Relaxed structures: CdHgSeTe

One point defect at a time was put into CdHgSeTe: Cd-on-Hg antisite (next to 4 Te); Cu interstitial. The perfect cell has 48 atoms. Its lattice was held, and the atoms relaxed.

CdHgSeTe (P3m1), relaxed in r2SCAN+D3(BJ):
{"group": "P3m1", "cell": {"a": 4.48, "c": 21.859}, "sites": [["Cd", "1a", 0, 0, 0.9949], ["Cd", "1b", "1/3", "2/3", 0.3485], ["Cd", "1c", "2/3", "1/3", 0.6607], ["Hg", "1a", 0, 0, 0.5047], ["Hg", "1b", "1/3", "2/3", 0.8179], ["Hg", "1c", "2/3", "1/3", 0.1729], ["Se", "1a", 0, 0, 0.6271], ["Se", "1b", "1/3", "2/3", 0.4688], ["Se", "1c", "2/3", "1/3", 0.782], ["Te", "1a", 0, 0, 0.1238], ["Te", "1b", "1/3", "2/3", 0.9477], ["Te", "1c", "2/3", "1/3", 0.3009]]}

A neutral Cd-on-Hg antisite (next to 4 Te) in CdHgSeTe (P3m1), 48-atom cell, relaxed in r2SCAN:
{"group": "P3m1", "cell": {"a": 9.009, "c": 22.013}, "sites": [["Cd", "1a", 0, 0, 0.995], ["Cd", "1b", "1/3", "2/3", 0.1725], ["Cd", "1b", "1/3", "2/3", 0.6609], ["Cd", "1c", "2/3", "1/3", 0.3483], ["Cd", "3d", 0.167, 0.334, 0.3484], ["Cd", "3d", 0.3333, 0.1666, 0.6609], ["Cd", "3d", 0.5002, 0.0004, 0.9951], ["Hg", "1a", 0, 0, 0.5047], ["Hg", "1c", "2/3", "1/3", 0.818], ["Hg", "3d", 0.1667, 0.3334, 0.8183], ["Hg", "3d", 0.3334, 0.1667, 0.1729], ["Hg", "3d", 0.5001, 0.0001, 0.5048], ["Se", "1a", 0, 0, 0.6268], ["Se", "1b", "1/3", "2/3", 0.782], ["Se", "1c", "2/3", "1/3", 0.4685], ["Se", "3d", 0.1667, 0.3334, 0.4685], ["Se", "3d", 0.3332, 0.1666, 0.782], ["Se", "3d", 0.5, 0, 0.6269], ["Te", "1a", 0, 0, 0.1238], ["Te", "1b", "1/3", "2/3", 0.3003], ["Te", "1c", "2/3", "1/3", 0.9477], ["Te", "3d", 0.0006, 0.5003, 0.1239], ["Te", "3d", 0.1667, 0.3334, 0.948], ["Te", "3d", 0.3332, 0.1666, 0.3008]]}

A neutral Cd-on-Hg antisite (next to 4 Te) in CdHgSeTe (P3m1), 48-atom cell, relaxed in PBEsol:
{"group": "P3m1", "cell": {"a": 8.925, "c": 21.813}, "sites": [["Cd", "1a", 0, 0, 0.1725], ["Cd", "1a", 0, 0, 0.661], ["Cd", "1b", "1/3", "2/3", 0.348], ["Cd", "1c", "2/3", "1/3", 0.9952], ["Cd", "3d", 0.1668, 0.3336, 0.9954], ["Cd", "3d", 0.3329, 0.1664, 0.3482], ["Cd", "3d", 0.5, 0, 0.661], ["Hg", "1b", "1/3", "2/3", 0.8184], ["Hg", "1c", "2/3", "1/3", 0.5045], ["Hg", "3d", 0.0001, 0.5001, 0.1727], ["Hg", "3d", 0.1667, 0.3334, 0.5046], ["Hg", "3d", 0.3333, 0.1666, 0.8186], ["Se", "1a", 0, 0, 0.7823], ["Se", "1b", "1/3", "2/3", 0.4683], ["Se", "1c", "2/3", "1/3", 0.6267], ["Se", "3d", 0.1667, 0.3333, 0.6268], ["Se", "3d", 0.3333, 0.1667, 0.4683], ["Se", "3d", 0.5, 0.0001, 0.7823], ["Te", "1a", 0, 0, 0.3001], ["Te", "1b", "1/3", "2/3", 0.948], ["Te", "1c", "2/3", "1/3", 0.1238], ["Te", "3d", 0.1663, 0.3325, 0.1239], ["Te", "3d", 0.3332, 0.1666, 0.9481], ["Te", "3d", 0.5001, 0.0001, 0.3005]]}

A neutral Cd-on-Hg antisite (next to 4 Te) in CdHgSeTe (P3m1), 48-atom cell, relaxed in r2SCAN+D3(BJ):
{"group": "P3m1", "cell": {"a": 8.96, "c": 21.859}, "sites": [["Cd", "1a", 0, 0, 0.1725], ["Cd", "1a", 0, 0, 0.6606], ["Cd", "1b", "1/3", "2/3", 0.3484], ["Cd", "1c", "2/3", "1/3", 0.9949], ["Cd", "3d", 0.1669, 0.3338, 0.995], ["Cd", "3d", 0.3326, 0.1663, 0.3486], ["Cd", "3d", 0.5001, 0.0001, 0.6606], ["Hg", "1b", "1/3", "2/3", 0.8177], ["Hg", "1c", "2/3", "1/3", 0.5046], ["Hg", "3d", 0.0001, 0.5, 0.173], ["Hg", "3d", 0.1667, 0.3335, 0.5048], ["Hg", "3d", 0.3332, 0.1666, 0.818], ["Se", "1a", 0, 0, 0.782], ["Se", "1b", "1/3", "2/3", 0.4688], ["Se", "1c", "2/3", "1/3", 0.627], ["Se", "3d", 0.1667, 0.3334, 0.6271], ["Se", "3d", 0.3332, 0.1666, 0.4689], ["Se", "3d", 0.5001, 0.0001, 0.782], ["Te", "1a", 0, 0, 0.3004], ["Te", "1b", "1/3", "2/3", 0.9475], ["Te", "1c", "2/3", "1/3", 0.1237], ["Te", "3d", 0.1664, 0.3327, 0.1238], ["Te", "3d", 0.3332, 0.1666, 0.9478], ["Te", "3d", 0.5001, 0.0002, 0.301]]}

A neutral Cu interstitial in CdHgSeTe (P3m1), 48-atom cell, relaxed in r2SCAN (doubtful: the cell, or its vacuum, may be too small for this result):
49
Lattice="4.5047 7.8024 0 -9.0095 0 0 0 0 22.0131" pbc="T T T"
Cu -4.986 4.977 2.526
Te -4.243 0.201 2.684
Te -2.518 4.287 2.673
Te -4.339 7.457 2.673
Te 1.815 3.705 2.753
Hg -1.031 2.055 3.572
Hg -4.803 2.661 3.963
Hg 2.123 6.303 3.964
Hg -1.835 6.781 4.006
Te 0.053 2.683 6.409
Te -4.474 2.628 6.707
Te -2.189 6.591 6.736
Te 2.245 6.592 6.709
Cd -4.495 5.259 7.647
Cd -6.834 1.433 7.721
Cd -2.071 1.456 7.686
Cd 0.028 5.145 7.721
Se -2.229 1.368 10.316
Se -4.456 5.283 10.303
Se -6.744 1.393 10.351
Se 0.042 5.247 10.352
Hg -4.5 0.056 11.059
Hg 0.017 0.072 11.128
Hg -6.685 3.995 11.144
Hg -2.227 3.961 11.129
Se -4.467 0.076 13.768
Se 0.041 0.077 13.815
Se -6.707 3.984 13.829
Se -2.212 3.981 13.816
Cd -4.457 2.66 14.543
Cd 0.043 2.68 14.546
Cd 2.28 6.595 14.542
Cd -2.199 6.588 14.552
Se -4.443 2.65 17.208
Se 0.063 2.691 17.219
Se -2.22 6.576 17.221
Se 2.279 6.612 17.208
Hg -4.505 5.256 17.911
Hg -6.704 1.372 18
Hg -2.169 1.403 18.039
Hg 0.04 5.293 17.996
Te -4.465 5.277 20.778
Te -6.698 1.43 20.868
Te -2.172 1.4 20.902
Te 0.095 5.273 20.865
Cd -4.465 0.079 21.823
Cd -8.919 0.057 21.855
Cd -2.201 4.032 21.853
Cd -6.646 4.023 21.986

A neutral Cu interstitial in CdHgSeTe (P3m1), 48-atom cell, relaxed in PBEsol (doubtful: the cell, or its vacuum, may be too small for this result):
49
Lattice="4.4624 7.729 0 -8.9247 0 0 0 0 21.813" pbc="T T T"
Cd -6.575 3.985 0.043
Cu -4.982 4.906 2.37
Te -2.514 4.251 2.635
Te -4.316 7.371 2.636
Te -4.186 0.213 2.675
Te 1.755 3.643 2.785
Hg -1.009 2.048 3.534
Hg -4.733 2.672 3.917
Hg 2.132 6.238 3.917
Hg -1.832 6.725 3.941
Te 0.057 2.661 6.312
Te -4.43 2.606 6.645
Te 2.227 6.532 6.645
Te -2.17 6.528 6.659
Cd -6.769 1.415 7.631
Cd -2.047 1.446 7.6
Cd 0.027 5.102 7.631
Cd -4.451 5.212 7.579
Se -6.678 1.38 10.242
Se -2.2 1.358 10.213
Se -4.412 5.234 10.212
Se 0.042 5.198 10.243
Hg -4.449 0.06 10.95
Hg 0.024 0.073 11.024
Hg -2.201 3.927 11.025
Hg -6.627 3.955 11.03
Se -4.426 0.074 13.638
Se 0.043 0.075 13.691
Se -6.646 3.945 13.696
Se -2.19 3.943 13.691
Cd -4.417 2.635 14.414
Cd 0.043 2.654 14.423
Cd -2.178 6.524 14.436
Cd 2.26 6.53 14.413
Se -4.405 2.628 17.06
Se 0.06 2.664 17.075
Se -2.198 6.513 17.087
Se 2.258 6.544 17.06
Hg -4.461 5.206 17.785
Hg -6.643 1.363 17.855
Hg -2.157 1.384 17.875
Hg 0.044 5.239 17.854
Te -4.422 5.228 20.624
Te -6.628 1.435 20.696
Te -2.17 1.376 20.71
Te 0.115 5.215 20.696
Cd -8.837 0.078 21.651
Cd -4.436 0.068 21.661
Cd -2.164 3.98 21.65

A neutral Cu interstitial in CdHgSeTe (P3m1), 48-atom cell, relaxed in r2SCAN+D3(BJ) (doubtful: the cell, or its vacuum, may be too small for this result):
49
Lattice="4.4801 7.7597 0 -8.9602 0 0 0 0 21.859" pbc="T T T"
Cu -4.99 4.931 2.457
Te -4.206 0.212 2.664
Te 1.766 3.657 2.745
Te -2.518 4.289 2.673
Te -4.313 7.394 2.672
Hg -1.094 2.008 3.464
Hg -4.795 2.659 3.945
Hg 2.096 6.235 3.944
Hg -1.805 6.775 4.007
Te 0.074 2.684 6.294
Te -4.44 2.61 6.671
Te -2.165 6.564 6.718
Te 2.234 6.571 6.669
Cd -2.019 1.475 7.611
Cd -4.47 5.234 7.582
Cd -6.812 1.45 7.668
Cd 0.043 5.098 7.667
Se -2.205 1.367 10.23
Se -4.42 5.262 10.23
Se -6.706 1.399 10.285
Se 0.052 5.213 10.285
Hg -4.469 0.06 10.944
Hg 0.022 0.077 11.052
Hg -2.21 3.941 11.052
Hg -6.628 3.987 11.077
Se -4.44 0.075 13.652
Se 0.043 0.075 13.725
Se -6.667 3.963 13.748
Se -2.199 3.958 13.725
Cd -4.429 2.636 14.44
Cd 0.043 2.663 14.441
Cd -2.179 6.554 14.447
Cd 2.263 6.564 14.441
Se -4.416 2.622 17.095
Se 0.062 2.674 17.102
Se -2.211 6.534 17.104
Se 2.259 6.58 17.095
Hg -4.492 5.216 17.762
Hg -6.672 1.359 17.875
Hg -2.149 1.396 17.939
Hg 0.036 5.26 17.877
Te -4.436 5.251 20.625
Te -6.666 1.429 20.727
Te 0.099 5.23 20.728
Te -2.166 1.389 20.781
Cd -8.868 0.055 21.719
Cd -4.457 0.065 21.673
Cd -2.192 4.012 21.72
Cd -6.593 4.004 21.851
